Relaxed structures: AgTlTe

One point defect at a time was put into AgTlTe: Te vacancy; Tl vacancy. The perfect cell has 24 atoms. Its lattice was held, and the atoms relaxed.

AgTlTe (Pnma), relaxed in optB88-vdW (SIESTA):
{"group": "Pnma", "cell": {"a": 8.594, "b": 4.944, "c": 8.124}, "sites": [["Ag", "4c", 0.1702, 0.25, 0.5898], ["Te", "4c", 0.1883, 0.75, 0.4064], ["Tl", "4c", 0.0139, 0.75, 0.821]]}

A neutral Te vacancy in AgTlTe (Pnma), 24-atom cell, relaxed in r2SCAN (our DFT code) (doubtful):
23
Lattice="0 4.9124 7.9292 0 -4.9124 7.9292 8.7824 -4.9124 0" pbc="T T T"
Ag 7.513 -6.144 3.142
Te 1.788 -1.232 3.083
Ag 1.237 1.279 4.544
Te 7.097 -3.718 4.628
Tl 4.571 -1.232 5.278
Tl 0.021 -1.232 6.446
Tl 0.165 3.681 6.419
Te 2.816 -3.713 6.923
Te 2.816 1.249 6.923
Ag 5.933 -3.8 7.24
Ag 2.805 -6.144 8.379
Te 6.238 -1.232 8.564
Te 6.174 -6.144 8.867
Tl 0.079 -3.674 9.282
Tl 0.079 1.21 9.282
Tl 4.237 -3.489 10.126
Tl 4.237 1.025 10.126
Ag 1.916 -1.232 11.11
Ag 7.89 -6.144 11.252
Ag 1.237 1.17 12.473
Te 7.097 -3.658 12.557
Tl 4.272 -1.232 13.152
Ag 5.933 -3.577 15.169

A neutral Te vacancy in AgTlTe (Pnma), 24-atom cell, relaxed in PBEsol (our DFT code):
23
Lattice="0 4.8344 7.7829 0 -4.8344 7.7829 8.5537 -4.8344 0" pbc="T T T"
Te 1.718 -1.212 3.063
Ag 1.156 1.346 4.417
Te 6.827 -3.65 4.489
Tl 4.456 -1.212 5.163
Tl 8.537 -6.047 6.276
Tl 0.208 3.622 6.373
Te 2.698 -3.642 6.801
Te 2.698 1.217 6.801
Ag 5.746 -3.762 7.1
Ag 2.826 -6.047 8.271
Te 6.028 -1.212 8.373
Te 5.999 -6.047 8.761
Tl 0.048 -3.591 9.082
Tl 0.048 1.166 9.082
Tl 4.07 -3.422 9.967
Tl 4.07 0.997 9.967
Ag 7.333 -1.212 10.827
Ag 2.111 -1.212 10.867
Ag 7.898 -6.047 11.128
Ag 1.156 1.063 12.2
Te 6.827 -3.609 12.272
Tl 4.255 -1.212 12.99
Ag 5.746 -3.497 14.883

A neutral Te vacancy in AgTlTe (Pnma), 24-atom cell, relaxed in optB88-vdW (SIESTA):
23
Lattice="0 4.944 8.1241 0 -4.944 8.1241 8.5944 -4.944 0" pbc="T T T"
Ag 7.489 -6.184 3.215
Te 1.871 -1.24 3.195
Ag 1.148 1.369 4.563
Te 6.786 -3.74 4.675
Tl 4.455 -1.24 5.509
Tl 8.58 -6.184 6.54
Tl 0.159 3.704 6.593
Te 2.636 -3.704 7.112
Te 2.636 1.224 7.112
Ag 5.787 -3.838 7.416
Ag 2.869 -6.184 8.586
Te 6.132 -1.24 8.785
Te 6.077 -6.184 9.105
Tl 0.087 -3.681 9.501
Tl 0.087 1.201 9.501
Tl 4.128 -3.523 10.412
Tl 4.128 1.043 10.412
Ag 2.038 -1.24 11.323
Ag 7.86 -6.184 11.614
Ag 1.148 1.095 12.687
Te 6.786 -3.683 12.799
Tl 4.225 -1.24 13.562
Ag 5.787 -3.586 15.54

A neutral Tl vacancy in AgTlTe (Pnma), 24-atom cell, relaxed in r2SCAN (our DFT code):
23
Lattice="0 4.9124 7.9292 0 -4.9124 7.9292 8.7824 -4.9124 0" pbc="T T T"
Tl 4.223 -3.684 2.552
Te 1.599 -1.244 3.15
Ag 1.57 1.228 4.546
Te 7.143 -3.684 4.726
Tl 4.49 -1.216 5.375
Tl 0.075 -1.07 6.626
Tl 0.075 3.527 6.626
Te 2.747 -3.684 7.107
Te 2.739 1.228 7.137
Ag 5.86 -3.684 7.241
Ag 5.852 1.228 7.282
Ag 2.96 -6.126 8.609
Ag 2.96 -1.242 8.609
Te 6.016 -6.123 8.734
Te 6.016 -1.246 8.734
Tl 8.702 -8.597 9.325
Tl 4.351 -3.684 10.477
Te 1.599 -1.212 11.079
Ag 7.423 -6.087 11.18
Ag 7.423 -1.281 11.18
Ag 1.318 1.228 12.591
Te 7.149 -3.684 12.712
Tl 4.49 -1.24 13.305

A neutral Tl vacancy in AgTlTe (Pnma), 24-atom cell, relaxed in PBEsol (our DFT code):
23
Lattice="0 4.8344 7.7829 0 -4.8344 7.7829 8.5537 -4.8344 0" pbc="T T T"
Ag 2.887 -1.211 0.713
Tl 4.092 -3.626 2.53
Te 1.52 -1.229 3.124
Ag 1.476 1.209 4.516
Ag 1.35 -3.626 4.616
Te 7.006 -3.626 4.618
Tl 4.419 -1.194 5.243
Tl 0.139 -1.1 6.511
Tl 0.139 3.517 6.511
Te 2.71 -3.626 7.029
Te 2.709 1.209 7.022
Ag 5.682 -3.626 7.054
Te 5.844 -6.025 8.529
Ag 2.887 -1.207 8.496
Te 5.844 -1.227 8.529
Tl 8.414 -8.46 9.135
Tl 4.16 -3.626 10.309
Te 1.52 -1.188 10.907
Ag 7.166 -6.01 10.953
Ag 7.166 -1.241 10.953
Te 7.002 -3.626 12.431
Tl 4.419 -1.223 13.026
Ag 5.708 -3.626 14.879

A neutral Tl vacancy in AgTlTe (Pnma), 24-atom cell, relaxed in optB88-vdW (SIESTA):
23
Lattice="0 4.944 8.1241 0 -4.944 8.1241 8.5944 -4.944 0" pbc="T T T"
Tl 4.166 -3.708 2.624
Te 1.591 -1.261 3.259
Ag 1.604 1.236 4.682
Te 6.983 -3.708 4.77
Tl 4.372 -1.219 5.506
Tl 0.093 -1.111 6.75
Tl 0.093 3.583 6.75
Te 2.647 -3.708 7.341
Ag 5.725 -3.708 7.334
Te 2.581 1.236 7.391
Ag 5.612 1.236 7.469
Ag 2.955 -6.174 8.869
Te 5.962 -6.136 8.895
Te 5.962 -1.28 8.895
Ag 2.955 -1.242 8.869
Tl 8.482 -8.652 9.559
Tl 4.264 -3.708 10.732
Ag 7.206 -6.083 11.441
Ag 7.206 -1.333 11.441
Te 1.591 -1.211 11.383
Ag 1.34 1.236 12.909
Te 6.946 -3.708 13.045
Tl 4.372 -1.253 13.63
